Magnetic moments of DyCoB4 (Pbam)

The starting structure is Materials Project mp-1212868.

VASP relaxed the atoms and the lattice in PBE, with PBE PAW potentials (B, Co, Dy_3), a 520 eV cutoff, Gaussian smearing of 0.1 eV and 5×2×8 k-points along the computed cell's own vectors. The spins are collinear and spin–orbit coupling is left out, so no moment has an orbital part. An atom's moment is the part within a sphere round it, so the atoms' moments needn't add up to the cell's.

Computing times, on virtual CPUs of a shared server
Method | k-points | Work | Runs | Total CPU time
PBE (VASP) | 5×2×8 | 1 cell of 24 atoms, relaxed | 4 | 88 min
A total includes any relaxation, mostly from another method's geometry, and further runs for band edges, spin states, other properties or references, whose cells and meshes can differ.

The 4f electrons of Dy are frozen in the core, as in Dy³⁺, so no computed moment includes theirs. By Hund's rules the free ion has 10 μB, from spin and orbit together, and a crystal's field can lower that. The PBE formation energy is against the pure elements, each relaxed by the same method, and has no fitted corrections. In a test on known compounds, such values lay typically 0.05 eV per atom from measured enthalpies, and over 0.18 in one case of ten. It doesn't show whether the crystal is stable against other compounds.

Property | Method and value
Net spin moment of the 24-atom cell, without the 4f electrons of Dy | PBE gives 0.00 μB
Formation energy | PBE gives −0.595 eV/atom
Volume | PBE gives 9.47 Å³ per atom

In PBE the state given has no atom with a moment of 0.1 μB or more, and no gap or one of under 0.1 eV. Its spins started with sizes of 2.5 μB on Co. The crystal was first relaxed from a start with parallel spins, and two other patterns of signs were then tried at that geometry. Both ended with much the same moments as the first. An order that wasn't tried may lie lower. The relaxation kept the symmetry of the atoms and their starting spins. Any distortions of under 0.02 Å were then averaged out.

The crystal is orthorhombic (Pbam). Its 24-atom cell in POSCAR format:
DyCoB4
1.0
5.8912 0 0
0 11.4139 0
0 0 3.3806
B Co Dy
16 4 4
Direct
0.6111 0.046 0
0.3889 0.954 0
0.8889 0.546 0
0.1111 0.454 0
0.639 0.4675 0
0.361 0.5325 0
0.861 0.9675 0
0.139 0.0325 0
0.5227 0.1906 0
0.4773 0.8094 0
0.9773 0.6906 0
0.0227 0.3094 0
0.7174 0.3156 0
0.2826 0.6844 0
0.7826 0.8156 0
0.2174 0.1844 0
0.8652 0.4107 0.5
0.1348 0.5893 0.5
0.6348 0.9107 0.5
0.3652 0.0893 0.5
0.872 0.1499 0.5
0.128 0.8501 0.5
0.628 0.6499 0.5
0.372 0.3501 0.5

Spin moments in μB, without the 4f electrons of Dy, in the same order of atoms:
PBE: 0.00 0.00 0.00 0.00 0.00 0.00 0.00 0.00 0.00 0.00 0.00 0.00 0.00 0.00 0.00 0.00 0.00 0.00 0.00 0.00 0.00 0.00 0.00 0.00